Relaxed structures: Y3CuSnS7

Biaxial strain was applied to Y3CuSnS7 in the (0001) plane. Positive strain is tensile. The atoms and the rest of the lattice relaxed, so that the only stress is the imposed one.

Y3CuSnS7 (P63), +1% biaxial strain in the (0001) plane, relaxed in r2SCAN:
{"group": "P6_3", "cell": {"a": 9.834, "c": 6.183}, "sites": [["Cu", "2a", 0, 0, 0.3913], ["S", "2b", "1/3", "2/3", 0.1808], ["S", "6c", 0.0847, 0.5652, 0.745], ["S", "6c", 0.1128, 0.259, 0.4204], ["Sn", "2b", "1/3", "2/3", 0.565], ["Y", "6c", 0.148, 0.3594, 0.9976]]}

Y3CuSnS7 (P63), +1% biaxial strain in the (0001) plane, relaxed in PBEsol:
{"group": "P6_3", "cell": {"a": 9.761, "c": 5.962}, "sites": [["Cu", "2a", 0, 0, 0.41], ["S", "2b", "1/3", "2/3", 0.1622], ["S", "6c", 0.0815, 0.5677, 0.7411], ["S", "6c", 0.1076, 0.2602, 0.4347], ["Sn", "2b", "1/3", "2/3", 0.5583], ["Y", "6c", 0.1413, 0.3578, 0.9895]]}

Y3CuSnS7 (P63), +2% biaxial strain in the (0001) plane, relaxed in r2SCAN:
{"group": "P6_3", "cell": {"a": 9.931, "c": 6.1}, "sites": [["Cu", "2a", 0, 0, 0.3987], ["S", "2b", "1/3", "2/3", 0.1765], ["S", "6c", 0.0863, 0.5689, 0.744], ["S", "6c", 0.1095, 0.2573, 0.424], ["Sn", "2b", "1/3", "2/3", 0.5645], ["Y", "6c", 0.1435, 0.3585, 0.9941]]}

Y3CuSnS7 (P63), +2% biaxial strain in the (0001) plane, relaxed in PBEsol:
{"group": "P6_3", "cell": {"a": 9.857, "c": 5.854}, "sites": [["Cu", "2a", 0, 0, 0.4242], ["S", "2b", "1/3", "2/3", 0.1542], ["S", "6c", 0.083, 0.5717, 0.7382], ["S", "6c", 0.103, 0.2583, 0.4427], ["Sn", "2b", "1/3", "2/3", 0.5559], ["Y", "6c", 0.136, 0.3565, 0.9831]]}

Y3CuSnS7 (P63), +3% biaxial strain in the (0001) plane, relaxed in r2SCAN:
{"group": "P6_3", "cell": {"a": 10.029, "c": 6.01}, "sites": [["Cu", "2a", 0, 0, 0.4071], ["S", "2b", "1/3", "2/3", 0.1715], ["S", "6c", 0.0878, 0.5725, 0.7426], ["S", "6c", 0.1061, 0.2557, 0.4287], ["Sn", "2b", "1/3", "2/3", 0.5639], ["Y", "6c", 0.1389, 0.3574, 0.9899]]}

Y3CuSnS7 (P63), +3% biaxial strain in the (0001) plane, relaxed in PBEsol:
{"group": "P6_3", "cell": {"a": 9.954, "c": 5.765}, "sites": [["Cu", "2a", 0, 0, 0.4365], ["S", "2b", "1/3", "2/3", 0.1475], ["S", "6c", 0.0846, 0.5754, 0.7356], ["S", "6c", 0.0987, 0.2563, 0.4498], ["Sn", "2b", "1/3", "2/3", 0.554], ["Y", "6c", 0.1313, 0.3552, 0.9773]]}

Y3CuSnS7 (P63), +3% biaxial strain in the (0001) plane, other dimensions held, relaxed in r2SCAN:
{"group": "P6_3", "cell": {"a": 10.029, "c": 6.26}, "sites": [["Cu", "2a", 0, 0, 0.3886], ["S", "2b", "1/3", "2/3", 0.1865], ["S", "6c", 0.0893, 0.5709, 0.7488], ["S", "6c", 0.1115, 0.2555, 0.4137], ["Sn", "2b", "1/3", "2/3", 0.5687], ["Y", "6c", 0.1445, 0.3585, 0.9983]]}

Y3CuSnS7 (P63), +3% biaxial strain in the (0001) plane, other dimensions held, relaxed in PBEsol:
{"group": "P6_3", "cell": {"a": 9.954, "c": 6.069}, "sites": [["Cu", "2a", 0, 0, 0.403], ["S", "2b", "1/3", "2/3", 0.1701], ["S", "6c", 0.0864, 0.5728, 0.7458], ["S", "6c", 0.1063, 0.2564, 0.4256], ["Sn", "2b", "1/3", "2/3", 0.5627], ["Y", "6c", 0.139, 0.357, 0.9921]]}
